Relaxed structures: TiCoNiZn

In TiCoNiZn, one Co atom in 8 was replaced by Pd, Ir or Pt. All runs used one cell of 32 atoms, in which the atoms and the lattice relaxed.

Pd substituting for Co in TiCoNiZn (F-43m), 1 in 8, spin-polarized, relaxed in PBEsol (our DFT code):
{"group": "F-43m", "cell": {"a": 11.573}, "sites": [["Co", "4c", 0.25, 0.25, 0.25], ["Co", "24f", 0, 0, 0.2503], ["Ni", "4a", 0, 0, 0], ["Ni", "4b", 0, 0, 0.5], ["Ni", "24g", 0.0006, 0.25, 0.25], ["Pd", "4d", 0.25, 0.25, 0.75], ["Ti", "16e", 0.1212, 0.1212, 0.6212], ["Ti", "16e", 0.1255, 0.1255, 0.1255], ["Zn", "16e", 0.1224, 0.1224, 0.8776], ["Zn", "16e", 0.1257, 0.1257, 0.3743]]}

Pd substituting for Co in TiCoNiZn (F-43m), 1 in 8, spin-polarized, relaxed in r2SCAN (VASP) (doubtful):
{"group": "F-43m", "cell": {"a": 11.697}, "sites": [["Co", "4c", 0.25, 0.25, 0.25], ["Co", "24f", 0, 0, 0.2506], ["Ni", "4a", 0, 0, 0], ["Ni", "4b", 0, 0, 0.5], ["Ni", "24g", 0.0002, 0.25, 0.75], ["Pd", "4d", 0.25, 0.25, 0.75], ["Ti", "16e", 0.122, 0.122, 0.622], ["Ti", "16e", 0.1249, 0.1249, 0.1249], ["Zn", "16e", 0.1221, 0.1221, 0.8779], ["Zn", "16e", 0.1254, 0.1254, 0.3746]]}

Ir substituting for Co in TiCoNiZn (F-43m), 1 in 8, spin-polarized, relaxed in PBEsol (our DFT code):
{"group": "F-43m", "cell": {"a": 11.567}, "sites": [["Co", "4c", 0.25, 0.25, 0.25], ["Co", "24f", 0, 0, 0.2506], ["Ir", "4d", 0.25, 0.25, 0.75], ["Ni", "4a", 0, 0, 0], ["Ni", "4b", 0, 0, 0.5], ["Ni", "24g", 0.0004, 0.25, 0.75], ["Ti", "16e", 0.1222, 0.1222, 0.6222], ["Ti", "16e", 0.1253, 0.1253, 0.1253], ["Zn", "16e", 0.1219, 0.1219, 0.8781], ["Zn", "16e", 0.1255, 0.1255, 0.3745]]}

Ir substituting for Co in TiCoNiZn (F-43m), 1 in 8, spin-polarized, relaxed in r2SCAN (VASP) (doubtful):
{"group": "F-43m", "cell": {"a": 11.691}, "sites": [["Co", "4c", 0.25, 0.25, 0.25], ["Co", "24f", 0, 0, 0.2505], ["Ir", "4d", 0.25, 0.25, 0.75], ["Ni", "4a", 0, 0, 0], ["Ni", "4b", 0, 0, 0.5], ["Ni", "24g", 0.0008, 0.25, 0.75], ["Ti", "16e", 0.1231, 0.1231, 0.6231], ["Ti", "16e", 0.1251, 0.1251, 0.1251], ["Zn", "16e", 0.1219, 0.1219, 0.8781], ["Zn", "16e", 0.1253, 0.1253, 0.3747]]}

Pt substituting for Co in TiCoNiZn (F-43m), 1 in 8, relaxed in PBEsol (our DFT code):
{"group": "F-43m", "cell": {"a": 11.581}, "sites": [["Co", "4c", 0.25, 0.25, 0.25], ["Co", "24f", 0, 0, 0.2506], ["Ni", "4a", 0, 0, 0], ["Ni", "4b", 0, 0, 0.5], ["Ni", "24g", 0.0002, 0.25, 0.25], ["Pt", "4d", 0.25, 0.25, 0.75], ["Ti", "16e", 0.1213, 0.1213, 0.6213], ["Ti", "16e", 0.1256, 0.1256, 0.1256], ["Zn", "16e", 0.1216, 0.1216, 0.8784], ["Zn", "16e", 0.1257, 0.1257, 0.3743]]}

Pt substituting for Co in TiCoNiZn (F-43m), 1 in 8, relaxed in r2SCAN (VASP):
{"group": "F-43m", "cell": {"a": 11.637}, "sites": [["Co", "4c", 0.25, 0.25, 0.25], ["Co", "24f", 0, 0, 0.2506], ["Ni", "4a", 0, 0, 0], ["Ni", "4b", 0, 0, 0.5], ["Ni", "24g", 0.0005, 0.25, 0.25], ["Pt", "4d", 0.25, 0.25, 0.75], ["Ti", "16e", 0.1213, 0.1213, 0.6213], ["Ti", "16e", 0.1256, 0.1256, 0.1256], ["Zn", "16e", 0.1216, 0.1216, 0.8784], ["Zn", "16e", 0.1257, 0.1257, 0.3743]]}
